Relaxed structures: Ca2ScO3

In Ca2ScO3, every O atom was replaced by C or N. Each began in the structure of Ca2ScO3, and the atoms and the lattice relaxed within its symmetry.

Ca2ScO3 (Immm), relaxed in optB86b-vdW (VASP):
{"group": "Immm", "cell": {"a": 3.272, "b": 4.667, "c": 9.932}, "sites": [["Ca", "4i", 0, 0, 0.3321], ["O", "2d", 0, 0.5, 0], ["O", "4j", 0, 0.5, 0.3479], ["Sc", "2a", 0, 0, 0]]}

Ca2ScO3 (Immm), relaxed in rSCAN (VASP):
{"group": "Immm", "cell": {"a": 3.274, "b": 4.673, "c": 9.939}, "sites": [["Ca", "4i", 0, 0, 0.3323], ["O", "2d", 0, 0.5, 0], ["O", "4j", 0, 0.5, 0.3482], ["Sc", "2a", 0, 0, 0]]}

Ca2ScO3 (Immm), relaxed in MS1 (VASP):
{"group": "Immm", "cell": {"a": 3.307, "b": 4.711, "c": 10.014}, "sites": [["Ca", "4i", 0, 0, 0.3321], ["O", "2d", 0, 0.5, 0], ["O", "4j", 0, 0.5, 0.3485], ["Sc", "2a", 0, 0, 0]]}

Ca2ScO3 (Immm), relaxed in HSE12 (our DFT code):
{"group": "Immm", "cell": {"a": 3.265, "b": 4.651, "c": 9.91}, "sites": [["Ca", "4i", 0, 0, 0.3319], ["O", "2d", 0, 0.5, 0], ["O", "4j", 0, 0.5, 0.3494], ["Sc", "2a", 0, 0, 0]]}

Ca2ScO3 (Immm), relaxed in HSE06 (our DFT code):
{"group": "Immm", "cell": {"a": 3.269, "b": 4.661, "c": 9.928}, "sites": [["Ca", "4i", 0, 0, 0.3322], ["O", "2d", 0, 0.5, 0], ["O", "4j", 0, 0.5, 0.3492], ["Sc", "2a", 0, 0, 0]]}

Ca2ScO3 (Immm), relaxed in LDA (SIESTA):
{"group": "Immm", "cell": {"a": 3.216, "b": 4.59, "c": 9.776}, "sites": [["Ca", "4i", 0, 0, 0.3318], ["O", "2d", 0, 0.5, 0], ["O", "4j", 0, 0.5, 0.3484], ["Sc", "2a", 0, 0, 0]]}

Ca2ScC3 (Immm), unstable to distortion according to a learned potential, relaxed in PBEsol (our DFT code):
{"group": "Immm", "cell": {"a": 4.312, "b": 4.665, "c": 9.68}, "sites": [["C", "2d", 0, 0.5, 0], ["C", "4j", 0, 0.5, 0.4308], ["Ca", "4i", 0, 0, 0.3457], ["Sc", "2a", 0, 0, 0]]}

Ca2ScC3 (Immm), unstable to distortion according to a learned potential, relaxed in optB86b-vdW (VASP):
{"group": "Immm", "cell": {"a": 4.336, "b": 4.703, "c": 9.619}, "sites": [["C", "2d", 0, 0.5, 0], ["C", "4j", 0, 0.5, 0.4301], ["Ca", "4i", 0, 0, 0.3436], ["Sc", "2a", 0, 0, 0]]}

Ca2ScC3 (Immm), unstable to distortion according to a learned potential, relaxed in rSCAN (VASP):
{"group": "Immm", "cell": {"a": 4.362, "b": 4.719, "c": 9.815}, "sites": [["C", "2d", 0, 0.5, 0], ["C", "4j", 0, 0.5, 0.4324], ["Ca", "4i", 0, 0, 0.3478], ["Sc", "2a", 0, 0, 0]]}

Ca2ScC3 (Immm), unstable to distortion according to a learned potential, relaxed in MS1 (VASP):
{"group": "Immm", "cell": {"a": 4.404, "b": 4.751, "c": 9.974}, "sites": [["C", "2d", 0, 0.5, 0], ["C", "4j", 0, 0.5, 0.4333], ["Ca", "4i", 0, 0, 0.3486], ["Sc", "2a", 0, 0, 0]]}

Ca2ScC3 (Immm), unstable to distortion according to a learned potential, relaxed in HSE12 (our DFT code):
{"group": "Immm", "cell": {"a": 4.356, "b": 4.716, "c": 9.925}, "sites": [["C", "2d", 0, 0.5, 0], ["C", "4j", 0, 0.5, 0.4337], ["Ca", "4i", 0, 0, 0.3504], ["Sc", "2a", 0, 0, 0]]}

Ca2ScC3 (Immm), unstable to distortion according to a learned potential, relaxed in HSE06 (our DFT code):
{"group": "Immm", "cell": {"a": 4.357, "b": 4.717, "c": 9.925}, "sites": [["C", "2d", 0, 0.5, 0], ["C", "4j", 0, 0.5, 0.4335], ["Ca", "4i", 0, 0, 0.35], ["Sc", "2a", 0, 0, 0]]}

Ca2ScC3 (Immm), unstable to distortion according to a learned potential, relaxed in LDA (SIESTA):
{"group": "Immm", "cell": {"a": 4.251, "b": 4.631, "c": 9.437}, "sites": [["C", "2d", 0, 0.5, 0], ["C", "4j", 0, 0.5, 0.4276], ["Ca", "4i", 0, 0, 0.3417], ["Sc", "2a", 0, 0, 0]]}

Ca2ScN3 (Immm), relaxed in PBEsol (our DFT code):
{"group": "Immm", "cell": {"a": 3.32, "b": 4.745, "c": 10.188}, "sites": [["Ca", "4i", 0, 0, 0.3315], ["N", "2d", 0, 0.5, 0], ["N", "4j", 0, 0.5, 0.356], ["Sc", "2a", 0, 0, 0]]}

Ca2ScN3 (Immm), relaxed in optB86b-vdW (VASP):
{"group": "Immm", "cell": {"a": 3.339, "b": 4.777, "c": 10.249}, "sites": [["Ca", "4i", 0, 0, 0.3312], ["N", "2d", 0, 0.5, 0], ["N", "4j", 0, 0.5, 0.3555], ["Sc", "2a", 0, 0, 0]]}

Ca2ScN3 (Immm), relaxed in rSCAN (VASP):
{"group": "Immm", "cell": {"a": 3.348, "b": 4.794, "c": 10.263}, "sites": [["Ca", "4i", 0, 0, 0.3315], ["N", "2d", 0, 0.5, 0], ["N", "4j", 0, 0.5, 0.3561], ["Sc", "2a", 0, 0, 0]]}

Ca2ScN3 (Immm), relaxed in MS1 (VASP):
{"group": "Immm", "cell": {"a": 3.373, "b": 4.837, "c": 10.329}, "sites": [["Ca", "4i", 0, 0, 0.3311], ["N", "2d", 0, 0.5, 0], ["N", "4j", 0, 0.5, 0.3563], ["Sc", "2a", 0, 0, 0]]}

Ca2ScN3 (Immm), relaxed in LDA (SIESTA):
{"group": "Immm", "cell": {"a": 3.291, "b": 4.697, "c": 10.099}, "sites": [["Ca", "4i", 0, 0, 0.3311], ["N", "2d", 0, 0.5, 0], ["N", "4j", 0, 0.5, 0.3555], ["Sc", "2a", 0, 0, 0]]}

Ca2ScC3 (Immm), held on the lattice of Ca2ScO3, relaxed in r2SCAN (our DFT code):
{"group": "Immm", "cell": {"a": 3.27, "b": 4.668, "c": 9.93}, "sites": [["C", "2d", 0, 0.5, 0], ["C", "4j", 0, 0.5, 0.3622], ["Ca", "4i", 0, 0, 0.3234], ["Sc", "2a", 0, 0, 0]]}

Ca2ScC3 (Immm), held on the lattice of Ca2ScO3, relaxed in PBEsol (our DFT code):
{"group": "Immm", "cell": {"a": 3.247, "b": 4.635, "c": 9.869}, "sites": [["C", "2d", 0, 0.5, 0], ["C", "4j", 0, 0.5, 0.3621], ["Ca", "4i", 0, 0, 0.3237], ["Sc", "2a", 0, 0, 0]]}

Ca2ScC3 (Immm), held on the lattice of Ca2ScO3, relaxed in optB86b-vdW (VASP):
{"group": "Immm", "cell": {"a": 3.272, "b": 4.667, "c": 9.932}, "sites": [["C", "2d", 0, 0.5, 0], ["C", "4j", 0, 0.5, 0.3613], ["Ca", "4i", 0, 0, 0.3237], ["Sc", "2a", 0, 0, 0]]}

Ca2ScC3 (Immm), held on the lattice of Ca2ScO3, relaxed in rSCAN (VASP):
{"group": "Immm", "cell": {"a": 3.274, "b": 4.673, "c": 9.939}, "sites": [["C", "2d", 0, 0.5, 0], ["C", "4j", 0, 0.5, 0.3623], ["Ca", "4i", 0, 0, 0.3234], ["Sc", "2a", 0, 0, 0]]}

Ca2ScC3 (Immm), held on the lattice of Ca2ScO3, relaxed in MS1 (VASP):
{"group": "Immm", "cell": {"a": 3.307, "b": 4.712, "c": 10.014}, "sites": [["C", "2d", 0, 0.5, 0], ["C", "4j", 0, 0.5, 0.3632], ["Ca", "4i", 0, 0, 0.3228], ["Sc", "2a", 0, 0, 0]]}

Ca2ScC3 (Immm), held on the lattice of Ca2ScO3, relaxed in HSE12 (our DFT code):
{"group": "Immm", "cell": {"a": 3.265, "b": 4.651, "c": 9.91}, "sites": [["C", "2d", 0, 0.5, 0], ["C", "4j", 0, 0.5, 0.3708], ["Ca", "4i", 0, 0, 0.3202], ["Sc", "2a", 0, 0, 0]]}

Ca2ScC3 (Immm), held on the lattice of Ca2ScO3, relaxed in HSE06 (our DFT code):
{"group": "Immm", "cell": {"a": 3.269, "b": 4.661, "c": 9.928}, "sites": [["C", "2d", 0, 0.5, 0], ["C", "4j", 0, 0.5, 0.3671], ["Ca", "4i", 0, 0, 0.3214], ["Sc", "2a", 0, 0, 0]]}

Ca2ScC3 (Immm), held on the lattice of Ca2ScO3, relaxed in LDA (SIESTA):
{"group": "Immm", "cell": {"a": 3.216, "b": 4.59, "c": 9.776}, "sites": [["C", "2d", 0, 0.5, 0], ["C", "4j", 0, 0.5, 0.3618], ["Ca", "4i", 0, 0, 0.3237], ["Sc", "2a", 0, 0, 0]]}
